Relaxed structures: TaNbN2

Hydrostatic pressure was applied to TaNbN2. The atoms and the lattice relaxed at each pressure.

TaNbN2 (P-6m2), at 3 GPa, relaxed in PBEsol (VASP):
{"group": "P-6m2", "cell": {"a": 2.944, "c": 5.52}, "sites": [["N", "2g", 0, 0, 0.249], ["Nb", "1f", "2/3", "1/3", 0.5], ["Ta", "1c", "1/3", "2/3", 0]]}

TaNbN2 (P-6m2), at 6 GPa, relaxed in PBEsol (VASP):
{"group": "P-6m2", "cell": {"a": 2.936, "c": 5.505}, "sites": [["N", "2g", 0, 0, 0.2491], ["Nb", "1f", "2/3", "1/3", 0.5], ["Ta", "1c", "1/3", "2/3", 0]]}

TaNbN2 (P-6m2), at 12 GPa, relaxed in PBEsol (VASP):
{"group": "P-6m2", "cell": {"a": 2.921, "c": 5.476}, "sites": [["N", "2g", 0, 0, 0.2492], ["Nb", "1f", "2/3", "1/3", 0.5], ["Ta", "1c", "1/3", "2/3", 0]]}
